Relaxed structures: BaZnIn3

Films of BaZnIn3 with (100) faces were cut to different thicknesses. Each has the bulk's composition, and bare surfaces. The in-plane lattice was held at the bulk's, and all atoms relaxed.

BaZnIn3 (I4mm), relaxed in r2SCAN+rVV10:
{"group": "I4mm", "cell": {"a": 4.743, "c": 11.942}, "sites": [["Ba", "2a", 0, 0, 0.9996], ["In", "2a", 0, 0, 0.3902], ["In", "4b", 0, 0.5, 0.2385], ["Zn", "2a", 0, 0, 0.614]]}

The (100) surface of BaZnIn3 (I4mm), 4.7 Å film, relaxed in r2SCAN:
10
Lattice="12.0006 0 0 0 4.7799 0 0 0 15.3612" pbc="T T F"
In 8.892 0 6.334
In 2.861 0 6.471
Ba 5.963 2.39 6.479
In 10.652 2.39 6.547
Zn 1.402 2.39 6.743
Zn 7.402 0 8.618
In 4.652 0 8.814
Ba 11.963 0 8.882
In 8.862 2.39 8.89
In 2.892 2.39 9.027

The (100) surface of BaZnIn3 (I4mm), 4.7 Å film, relaxed in PBEsol:
10
Lattice="11.8606 0 0 0 4.7223 0 0 0 15.3612" pbc="T T F"
In 8.76 0 6.318
In 2.851 0 6.493
Ba 5.883 2.361 6.541
In 10.528 2.361 6.514
Zn 1.4 2.361 6.736
Zn 7.331 0 8.626
In 4.598 0 8.848
Ba 11.813 0 8.82
In 8.782 2.361 8.869
In 2.829 2.361 9.043

The (100) surface of BaZnIn3 (I4mm), 4.7 Å film, relaxed in r2SCAN+rVV10:
10
Lattice="11.9423 0 0 0 4.7432 0 0 0 15.3612" pbc="T T F"
In 8.842 0 6.336
In 2.853 0 6.485
Ba 5.926 2.372 6.466
In 10.606 2.372 6.536
Zn 1.398 2.372 6.743
Zn 7.369 0 8.618
In 4.634 0 8.825
Ba 11.897 0 8.895
In 8.825 2.372 8.876
In 2.871 2.372 9.025

The (100) surface of BaZnIn3 (I4mm), 7.1 Å film, relaxed in r2SCAN:
15
Lattice="12.0006 0 0 0 4.7799 0 0 0 17.7223" pbc="T T F"
In 8.818 0 6.273
In 10.56 2.39 6.325
Ba 6.079 2.39 6.396
In 2.84 0 6.466
Zn 1.312 2.39 6.6
In 4.787 0 8.861
Zn 7.533 0 8.861
Ba 11.864 0 8.861
In 2.945 2.39 8.861
In 8.965 2.39 8.861
Zn 1.312 2.39 11.122
In 2.84 0 11.256
Ba 6.079 2.39 11.326
In 8.818 0 11.45
In 10.56 2.39 11.397

The (100) surface of BaZnIn3 (I4mm), 7.1 Å film, relaxed in PBEsol:
15
Lattice="11.8606 0 0 0 4.7223 0 0 0 17.7223" pbc="T T F"
In 8.689 0 6.315
In 10.447 2.361 6.338
Ba 5.985 2.361 6.436
In 2.825 0 6.466
Zn 1.315 2.361 6.592
In 4.726 0 8.861
Zn 7.433 0 8.861
Ba 11.752 0 8.861
In 2.895 2.361 8.861
In 8.869 2.361 8.861
Zn 1.315 2.361 11.13
In 2.825 0 11.256
Ba 5.985 2.361 11.286
In 8.689 0 11.408
In 10.447 2.361 11.385

The (100) surface of BaZnIn3 (I4mm), 7.1 Å film, relaxed in r2SCAN+rVV10:
15
Lattice="11.9423 0 0 0 4.7432 0 0 0 17.7223" pbc="T T F"
In 8.769 0 6.312
In 10.523 2.372 6.337
Ba 6.024 2.372 6.396
In 2.836 0 6.46
Zn 1.325 2.372 6.589
In 4.748 0 8.861
Zn 7.474 0 8.861
Ba 11.83 0 8.861
In 2.919 2.372 8.861
In 8.921 2.372 8.861
Zn 1.325 2.372 11.134
In 2.836 0 11.263
Ba 6.024 2.372 11.326
In 8.769 0 11.41
In 10.523 2.372 11.386

The (100) surface of BaZnIn3 (I4mm), 9.4 Å film, relaxed in r2SCAN:
20
Lattice="12.0006 0 0 0 4.7799 0 0 0 20.0835" pbc="T T F"
In 2.807 0 6.349
In 10.641 2.39 6.291
In 8.915 0 6.447
Ba 6.02 2.39 6.414
Zn 1.37 2.39 6.479
In 4.652 0 8.756
Zn 7.386 0 8.824
In 2.866 2.39 8.814
In 8.906 2.39 8.793
Ba 11.976 0 8.869
Ba 5.976 2.39 11.214
In 2.905 0 11.29
In 8.867 0 11.27
Zn 1.386 2.39 11.26
In 10.652 2.39 11.328
Zn 7.371 0 13.604
In 2.915 2.39 13.636
Ba 0.02 0 13.67
In 8.808 2.39 13.734
In 4.64 0 13.793

The (100) surface of BaZnIn3 (I4mm), 9.4 Å film, relaxed in PBEsol:
20
Lattice="11.8606 0 0 0 4.7223 0 0 0 20.0835" pbc="T T F"
In 10.528 2.361 6.313
In 2.788 0 6.385
In 8.795 0 6.485
Zn 1.367 2.361 6.504
Ba 5.937 2.361 6.469
In 4.604 0 8.781
Zn 7.294 0 8.841
In 2.825 2.361 8.842
In 8.801 2.361 8.805
Ba 11.838 0 8.879
In 8.756 0 11.241
Zn 1.363 2.361 11.243
Ba 5.908 2.361 11.205
In 2.871 0 11.278
In 10.534 2.361 11.302
Ba 0.006 0 13.615
Zn 7.298 0 13.58
In 2.864 2.361 13.598
In 8.718 2.361 13.698
In 4.598 0 13.77

The (100) surface of BaZnIn3 (I4mm), 9.4 Å film, relaxed in r2SCAN+rVV10:
20
Lattice="11.9423 0 0 0 4.7432 0 0 0 20.0835" pbc="T T F"
In 10.596 2.372 6.305
In 2.813 0 6.372
Ba 5.975 2.372 6.413
In 8.855 0 6.467
Zn 1.368 2.372 6.495
In 4.634 0 8.777
Zn 7.347 0 8.836
In 2.848 2.372 8.824
In 8.865 2.372 8.794
Ba 11.92 0 8.869
Zn 1.376 2.372 11.247
Ba 5.948 2.372 11.214
In 2.894 0 11.29
In 8.82 0 11.259
In 10.605 2.372 11.307
Zn 7.339 0 13.588
In 2.884 2.372 13.616
Ba 0.004 0 13.67
In 8.784 2.372 13.711
In 4.624 0 13.779
